Relaxed structures: BaSrIrO4

Biaxial strain was applied to BaSrIrO4 in the (001) plane. Positive strain is tensile. The atoms and the rest of the lattice relaxed, so that the only stress is the imposed one.

BaSrIrO4 (I4mm), unstable to distortion according to a learned potential, relaxed in PBEsol (doubtful):
{"group": "I4mm", "cell": {"a": 3.933, "c": 12.88}, "sites": [["Ba", "2a", 0, 0, 0.3505], ["Ir", "2a", 0, 0, 0.9974], ["O", "2a", 0, 0, 0.1558], ["O", "2a", 0, 0, 0.8368], ["O", "4b", 0, 0.5, 0.0087], ["Sr", "2a", 0, 0, 0.6421]]}

BaSrIrO4 (I4mm), -2.4% biaxial strain in the (001) plane, relaxed in PBEsol:
{"group": "I4mm", "cell": {"a": 3.839, "c": 13.06}, "sites": [["Ba", "2a", 0, 0, 0.3493], ["Ir", "2a", 0, 0, 0.9966], ["O", "2a", 0, 0, 0.1547], ["O", "2a", 0, 0, 0.8371], ["O", "4b", 0, 0.5, 0.0099], ["Sr", "2a", 0, 0, 0.6426]]}

BaSrIrO4 (I4mm), -1.2% biaxial strain in the (001) plane, relaxed in PBEsol:
{"group": "I4mm", "cell": {"a": 3.886, "c": 12.968}, "sites": [["Ba", "2a", 0, 0, 0.3499], ["Ir", "2a", 0, 0, 0.997], ["O", "2a", 0, 0, 0.1552], ["O", "2a", 0, 0, 0.8369], ["O", "4b", 0, 0.5, 0.0093], ["Sr", "2a", 0, 0, 0.6424]]}

BaSrIrO4 (I4mm), +1.2% biaxial strain in the (001) plane, relaxed in PBEsol:
{"group": "I4mm", "cell": {"a": 3.981, "c": 12.794}, "sites": [["Ba", "2a", 0, 0, 0.3512], ["Ir", "2a", 0, 0, 0.9976], ["O", "2a", 0, 0, 0.1563], ["O", "2a", 0, 0, 0.8365], ["O", "4b", 0, 0.5, 0.0083], ["Sr", "2a", 0, 0, 0.6418]]}

BaSrIrO4 (I4mm), +2.4% biaxial strain in the (001) plane, relaxed in PBEsol (doubtful):
{"group": "I4mm", "cell": {"a": 4.028, "c": 12.71}, "sites": [["Ba", "2a", 0, 0, 0.3518], ["Ir", "2a", 0, 0, 0.9976], ["O", "2a", 0, 0, 0.1566], ["O", "2a", 0, 0, 0.8362], ["O", "4b", 0, 0.5, 0.0081], ["Sr", "2a", 0, 0, 0.6413]]}

BaSrIrO4 (I4mm), +2.4% biaxial strain in the (001) plane, other dimensions held, relaxed in PBEsol:
{"group": "I4mm", "cell": {"a": 4.028, "c": 12.881}, "sites": [["Ba", "2a", 0, 0, 0.3515], ["Ir", "2a", 0, 0, 0.9978], ["O", "2a", 0, 0, 0.1558], ["O", "2a", 0, 0, 0.8376], ["O", "4b", 0, 0.5, 0.0082], ["Sr", "2a", 0, 0, 0.6409]]}
